Relaxed structures: Rb2PdF2Cl2

In Rb2PdF2Cl2, one Cl atom in 8 was replaced by S, Se or Br. All runs used one cell of 28 atoms, in which the atoms and the lattice relaxed.

Rb2PdF2Cl2 (Cmmm), relaxed in HSE06 (our DFT code):
{"group": "Cmmm", "cell": {"a": 8.421, "b": 10.703, "c": 4.028}, "sites": [["Cl", "4h", 0.2262, 0, 0.5], ["F", "4j", 0, 0.3158, 0.5], ["Pd", "2c", 0, 0.5, 0.5], ["Rb", "4e", 0.25, 0.25, 0]]}

Rb2PdF2Cl2 (Cmmm), relaxed in r2SCAN+D3(BJ)-ATM (our DFT code):
{"group": "Cmmm", "cell": {"a": 8.104, "b": 10.592, "c": 3.919}, "sites": [["Cl", "4h", 0.2152, 0, 0.5], ["F", "4j", 0, 0.3128, 0.5], ["Pd", "2c", 0, 0.5, 0.5], ["Rb", "4e", 0.25, 0.25, 0]]}

Rb2PdF2Cl2 (Cmmm), relaxed in rev-vdW-DF2 (CP2K):
{"group": "Cmmm", "cell": {"a": 8.146, "b": 10.619, "c": 3.982}, "sites": [["Cl", "4h", 0.2135, 0, 0.5], ["F", "4j", 0, 0.3106, 0.5], ["Pd", "2c", 0, 0.5, 0.5], ["Rb", "4e", 0.25, 0.25, 0]]}

S substituting for Cl in Rb2PdF2Cl2 (Cmmm), 1 in 8, spin-polarized, relaxed in HSE06 (our DFT code):
{"group": "Imm2", "cell": {"a": 10.817, "b": 15.972, "c": 8.409}, "sites": [["Cl", "2a", 0, 0, 0.2237], ["Cl", "2a", 0, 0, 0.7723], ["Cl", "2b", 0, 0.5, 0.7792], ["Cl", "4d", 0, 0.2508, 0.7733], ["Cl", "4d", 0, 0.2549, 0.225], ["F", "4c", 0.1821, 0, 0.498], ["F", "4c", 0.1838, 0.5, 0.4989], ["F", "8e", 0.1824, 0.2517, 0.4993], ["Pd", "2a", 0, 0, 0.4979], ["Pd", "2b", 0, 0.5, 0.4966], ["Pd", "4d", 0, 0.2522, 0.4991], ["Rb", "8e", 0.2448, 0.1249, 0.7519], ["Rb", "8e", 0.2494, 0.3754, 0.7508], ["S", "2b", 0, 0.5, 0.2341]]}

S substituting for Cl in Rb2PdF2Cl2 (Cmmm), 1 in 8, spin-polarized, relaxed in PBEsol (our DFT code):
{"group": "Imm2", "cell": {"a": 10.625, "b": 15.622, "c": 8.18}, "sites": [["Cl", "2a", 0, 0, 0.2133], ["Cl", "2b", 0, 0.5, 0.2226], ["Cl", "2b", 0, 0.5, 0.7819], ["Cl", "4d", 0, 0.2446, 0.7804], ["Cl", "4d", 0, 0.2487, 0.2217], ["F", "4c", 0.1858, 0.5, 0.5023], ["F", "4c", 0.1878, 0, 0.4994], ["F", "8e", 0.186, 0.2481, 0.501], ["Pd", "2a", 0, 0, 0.5013], ["Pd", "2b", 0, 0.5, 0.5024], ["Pd", "4d", 0, 0.2473, 0.5012], ["Rb", "8e", 0.2456, 0.3756, 0.2495], ["Rb", "8e", 0.2499, 0.3752, 0.7494], ["S", "2a", 0, 0, 0.7693]]}

S substituting for Cl in Rb2PdF2Cl2 (Cmmm), 1 in 8, spin-polarized, relaxed in r2SCAN (our DFT code):
{"group": "Imm2", "cell": {"a": 10.761, "b": 15.665, "c": 8.194}, "sites": [["Cl", "2a", 0, 0, 0.2126], ["Cl", "2b", 0, 0.5, 0.2194], ["Cl", "2b", 0, 0.5, 0.7834], ["Cl", "4d", 0, 0.2452, 0.7828], ["Cl", "4d", 0, 0.2488, 0.2192], ["F", "4c", 0.1842, 0.5, 0.5014], ["F", "4c", 0.1862, 0, 0.5008], ["F", "8e", 0.1845, 0.2484, 0.5008], ["Pd", "2a", 0, 0, 0.5037], ["Pd", "2b", 0, 0.5, 0.5016], ["Pd", "4d", 0, 0.2477, 0.5011], ["Rb", "8e", 0.245, 0.3751, 0.2489], ["Rb", "8e", 0.2499, 0.1246, 0.2493], ["S", "2a", 0, 0, 0.7726]]}

S substituting for Cl in Rb2PdF2Cl2 (Cmmm), 1 in 8, spin-polarized, relaxed in r2SCAN+D3(BJ)-ATM (our DFT code):
{"group": "Imm2", "cell": {"a": 10.725, "b": 15.505, "c": 8.105}, "sites": [["Cl", "2a", 0, 0, 0.2096], ["Cl", "2b", 0, 0.5, 0.2163], ["Cl", "2b", 0, 0.5, 0.7861], ["Cl", "4d", 0, 0.2452, 0.7856], ["Cl", "4d", 0, 0.2488, 0.2163], ["F", "4c", 0.1847, 0.5, 0.5012], ["F", "4c", 0.1868, 0, 0.5009], ["F", "8e", 0.185, 0.2486, 0.5007], ["Pd", "2a", 0, 0, 0.5037], ["Pd", "2b", 0, 0.5, 0.5014], ["Pd", "4d", 0, 0.2477, 0.501], ["Rb", "8e", 0.245, 0.3751, 0.2491], ["Rb", "8e", 0.2499, 0.1247, 0.2495], ["S", "2a", 0, 0, 0.7756]]}

Se substituting for Cl in Rb2PdF2Cl2 (Cmmm), 1 in 8, spin-polarized, relaxed in HSE06 (our DFT code):
{"group": "Imm2", "cell": {"a": 10.877, "b": 15.972, "c": 8.401}, "sites": [["Cl", "2a", 0, 0, 0.2228], ["Cl", "2b", 0, 0.5, 0.2275], ["Cl", "2b", 0, 0.5, 0.7768], ["Cl", "4d", 0, 0.2444, 0.7741], ["Cl", "4d", 0, 0.2479, 0.2252], ["F", "4c", 0.1809, 0.5, 0.5022], ["F", "4c", 0.183, 0, 0.5037], ["F", "8e", 0.1814, 0.2478, 0.4995], ["Pd", "2a", 0, 0, 0.5063], ["Pd", "2b", 0, 0.5, 0.5024], ["Pd", "4d", 0, 0.247, 0.4999], ["Rb", "8e", 0.241, 0.3738, 0.2449], ["Rb", "8e", 0.2488, 0.1239, 0.2478], ["Se", "2a", 0, 0, 0.7855]]}

Se substituting for Cl in Rb2PdF2Cl2 (Cmmm), 1 in 8, spin-polarized, relaxed in PBEsol (our DFT code):
{"group": "Imm2", "cell": {"a": 10.688, "b": 15.617, "c": 8.162}, "sites": [["Cl", "2a", 0, 0, 0.2149], ["Cl", "2b", 0, 0.5, 0.2209], ["Cl", "2b", 0, 0.5, 0.7816], ["Cl", "4d", 0, 0.2436, 0.7801], ["Cl", "4d", 0, 0.2472, 0.2201], ["F", "4c", 0.1846, 0.5, 0.5011], ["F", "4c", 0.1869, 0, 0.5023], ["F", "8e", 0.185, 0.2475, 0.5], ["Pd", "2a", 0, 0, 0.5046], ["Pd", "2b", 0, 0.5, 0.5015], ["Pd", "4d", 0, 0.2463, 0.5004], ["Rb", "8e", 0.2415, 0.3743, 0.2467], ["Rb", "8e", 0.2496, 0.1241, 0.2481], ["Se", "2a", 0, 0, 0.7897]]}

Se substituting for Cl in Rb2PdF2Cl2 (Cmmm), 1 in 8, spin-polarized, relaxed in r2SCAN (our DFT code):
{"group": "Imm2", "cell": {"a": 10.818, "b": 15.662, "c": 8.197}, "sites": [["Cl", "2a", 0, 0, 0.2159], ["Cl", "2b", 0, 0.5, 0.2184], ["Cl", "2b", 0, 0.5, 0.7824], ["Cl", "4d", 0, 0.2449, 0.7815], ["Cl", "4d", 0, 0.2472, 0.218], ["F", "4c", 0.1831, 0.5, 0.5003], ["F", "4c", 0.1855, 0, 0.504], ["F", "8e", 0.1836, 0.248, 0.4996], ["Pd", "2a", 0, 0, 0.5075], ["Pd", "2b", 0, 0.5, 0.5007], ["Pd", "4d", 0, 0.247, 0.4999], ["Rb", "8e", 0.2412, 0.3738, 0.2461], ["Rb", "8e", 0.2495, 0.1239, 0.2481], ["Se", "2a", 0, 0, 0.7926]]}

Se substituting for Cl in Rb2PdF2Cl2 (Cmmm), 1 in 8, spin-polarized, relaxed in r2SCAN+D3(BJ)-ATM (our DFT code):
{"group": "Imm2", "cell": {"a": 10.781, "b": 15.496, "c": 8.113}, "sites": [["Cl", "2a", 0, 0, 0.2137], ["Cl", "2b", 0, 0.5, 0.2153], ["Cl", "2b", 0, 0.5, 0.7848], ["Cl", "4d", 0, 0.2447, 0.7843], ["Cl", "4d", 0, 0.247, 0.2153], ["F", "4c", 0.1836, 0.5, 0.4999], ["F", "4c", 0.1861, 0, 0.5042], ["F", "8e", 0.1841, 0.248, 0.4997], ["Pd", "2a", 0, 0, 0.5079], ["Pd", "2b", 0, 0.5, 0.5003], ["Pd", "4d", 0, 0.2469, 0.5], ["Rb", "8e", 0.2412, 0.3738, 0.2458], ["Rb", "8e", 0.2496, 0.124, 0.2482], ["Se", "2a", 0, 0, 0.7959]]}

Br substituting for Cl in Rb2PdF2Cl2 (Cmmm), 1 in 8, relaxed in HSE06 (our DFT code):
{"group": "Imm2", "cell": {"a": 10.753, "b": 16.159, "c": 8.421}, "sites": [["Br", "2a", 0, 0, 0.794], ["Cl", "2a", 0, 0, 0.2303], ["Cl", "2b", 0, 0.5, 0.2265], ["Cl", "2b", 0, 0.5, 0.7742], ["Cl", "4d", 0, 0.2479, 0.2244], ["Cl", "4d", 0, 0.2511, 0.7719], ["F", "4c", 0.1832, 0.5, 0.5003], ["F", "4c", 0.1835, 0, 0.5037], ["F", "8e", 0.1834, 0.2496, 0.4983], ["Pd", "2a", 0, 0, 0.5048], ["Pd", "2b", 0, 0.5, 0.5004], ["Pd", "4d", 0, 0.2495, 0.4984], ["Rb", "8e", 0.2457, 0.373, 0.2468], ["Rb", "8e", 0.2497, 0.1242, 0.2481]]}

Br substituting for Cl in Rb2PdF2Cl2 (Cmmm), 1 in 8, relaxed in PBEsol (our DFT code):
{"group": "Imm2", "cell": {"a": 10.547, "b": 15.846, "c": 8.177}, "sites": [["Br", "2a", 0, 0, 0.8007], ["Cl", "2a", 0, 0, 0.2245], ["Cl", "2b", 0, 0.5, 0.2195], ["Cl", "2b", 0, 0.5, 0.7789], ["Cl", "4d", 0, 0.2477, 0.2187], ["Cl", "4d", 0, 0.2508, 0.7779], ["F", "4c", 0.1872, 0.5, 0.499], ["F", "4c", 0.1875, 0, 0.5037], ["F", "8e", 0.1874, 0.2495, 0.4985], ["Pd", "2a", 0, 0, 0.505], ["Pd", "2b", 0, 0.5, 0.4992], ["Pd", "4d", 0, 0.2493, 0.4985], ["Rb", "8e", 0.2457, 0.3731, 0.2472], ["Rb", "8e", 0.2499, 0.1242, 0.2484]]}

Br substituting for Cl in Rb2PdF2Cl2 (Cmmm), 1 in 8, relaxed in r2SCAN (our DFT code):
{"group": "Imm2", "cell": {"a": 10.685, "b": 15.866, "c": 8.205}, "sites": [["Br", "2a", 0, 0, 0.8033], ["Cl", "2a", 0, 0, 0.2242], ["Cl", "2b", 0, 0.5, 0.2173], ["Cl", "2b", 0, 0.5, 0.7805], ["Cl", "4d", 0, 0.2476, 0.2166], ["Cl", "4d", 0, 0.251, 0.7795], ["F", "4c", 0.1856, 0.5, 0.4988], ["F", "4c", 0.186, 0, 0.5044], ["F", "8e", 0.1858, 0.2496, 0.4983], ["Pd", "2a", 0, 0, 0.5061], ["Pd", "2b", 0, 0.5, 0.4989], ["Pd", "4d", 0, 0.2494, 0.4983], ["Rb", "8e", 0.2457, 0.373, 0.247], ["Rb", "8e", 0.2498, 0.1241, 0.2484]]}

Br substituting for Cl in Rb2PdF2Cl2 (Cmmm), 1 in 8, relaxed in r2SCAN+D3(BJ)-ATM (our DFT code):
{"group": "Imm2", "cell": {"a": 10.644, "b": 15.706, "c": 8.118}, "sites": [["Br", "2a", 0, 0, 0.8063], ["Cl", "2a", 0, 0, 0.2218], ["Cl", "2b", 0, 0.5, 0.2142], ["Cl", "2b", 0, 0.5, 0.783], ["Cl", "4d", 0, 0.2476, 0.2138], ["Cl", "4d", 0, 0.251, 0.7824], ["F", "4c", 0.1862, 0.5, 0.4984], ["F", "4c", 0.1866, 0, 0.5045], ["F", "8e", 0.1864, 0.2496, 0.4984], ["Pd", "2a", 0, 0, 0.5064], ["Pd", "2b", 0, 0.5, 0.4986], ["Pd", "4d", 0, 0.2494, 0.4984], ["Rb", "8e", 0.2457, 0.373, 0.2468], ["Rb", "8e", 0.2499, 0.1241, 0.2484]]}

Br substituting for Cl in Rb2PdF2Cl2 (Cmmm), 1 in 8, relaxed in rev-vdW-DF2 (CP2K):
{"group": "Imm2", "cell": {"a": 10.681, "b": 15.95, "c": 8.164}, "sites": [["Br", "2a", 0, 0, 0.808], ["Cl", "2a", 0, 0, 0.2196], ["Cl", "2b", 0, 0.5, 0.2134], ["Cl", "2b", 0, 0.5, 0.7856], ["Cl", "4d", 0, 0.2475, 0.2118], ["Cl", "4d", 0, 0.2506, 0.7837], ["F", "4c", 0.1881, 0.5, 0.4993], ["F", "4c", 0.1886, 0, 0.5038], ["F", "8e", 0.1883, 0.2495, 0.4978], ["Pd", "2a", 0, 0, 0.5057], ["Pd", "2b", 0, 0.5, 0.4995], ["Pd", "4d", 0, 0.2492, 0.498], ["Rb", "8e", 0.2453, 0.3732, 0.2471], ["Rb", "8e", 0.2498, 0.1242, 0.2488]]}
